Orthorhombic Y2PtCuAl4 from first principles

Y2PtCuAl4 was built from Sc2PtCuAl4 (Amm2) by replacing Sc by Y.

How was it computed?
Structure relaxed by r2SCAN in our DFT code. Relaxed separately: PBEsol (our DFT code).

Computing times, on virtual CPUs of a shared AMD EPYC server
Method | k-points | One run
r2SCAN (our DFT code) | 6×10×10 | 2.2 min on 1 CPU
PBEsol (our DFT code) | 6×10×10 | 86 s on 1 CPU
r2SCAN+SOC (our DFT code) | 6×10×10 | 2.3 min on 2 CPUs
TM (VASP) | 6×10×10 | not given
HSE06 (our DFT code) | 5×8×8 | 1.7 min on 6 CPUs
One run is the wall time to compute the 8-atom cell from scratch, at fixed geometry with those k-points, plus any analysis of its bands, orbitals and charges, which differs between methods.

The resistivity is only the part that phonons cause in a perfect, ordered crystal, by the Boltzmann equation with harmonic phonons and no thermal expansion. In tests, half of 74 compounds measured 1.1 to 2 times r2SCAN's value, or 1.2 to 2.1 times PBEsol's, in part from their defects. A quarter measured more, carbides often several times as much, and a few about a third less than was computed. Spin-orbit coupling is left out, and can matter with Pt: in tests with Ta, W, Re, Ir and Pt, leaving it out put the resistivity 4 to 36% low. The mean over directions is the inverse of the mean conductivity, and is near a polycrystal's value.

Where are the atoms?
The crystal is orthorhombic (Amm2). Its primitive cell in JSON:
{"lattice_angstrom": [[6.8304, 0.0, 0.0], [0.0, 2.1119, 5.1333], [0.0, -2.1119, 5.1333]], "species": ["Al", "Al", "Al", "Al", "Y", "Y", "Cu", "Pt"], "fractional": [[0.1985, 0.7232, 0.7232], [0.8015, 0.7232, 0.7232], [0.3069, 0.4288, 0.4288], [0.6931, 0.4288, 0.4288], [0.0, 0.0049, 0.0049], [0.5, 0.1434, 0.1434], [0.5, 0.8643, 0.8643], [0.0, 0.2856, 0.2856]]}

What does the calculation predict?
Formation energy (eV/atom): r2SCAN gives −0.807, PBEsol gives −0.752
Volume per atom (Å³): r2SCAN gives 18.51, PBEsol gives 18.12
Resistivity from phonons at 300 K (mean over directions), in μΩ cm: r2SCAN gives 21.5, PBEsol gives 23.9
Bulk modulus (GPa): PBEsol gives 102

It has no band gap in r2SCAN, and the states at the Fermi level are mainly Y d and Al p. It has none in HSE06 either.

What is known of its stability?
At 0 K, r2SCAN finds no imaginary vibration in a supercell of 256 atoms.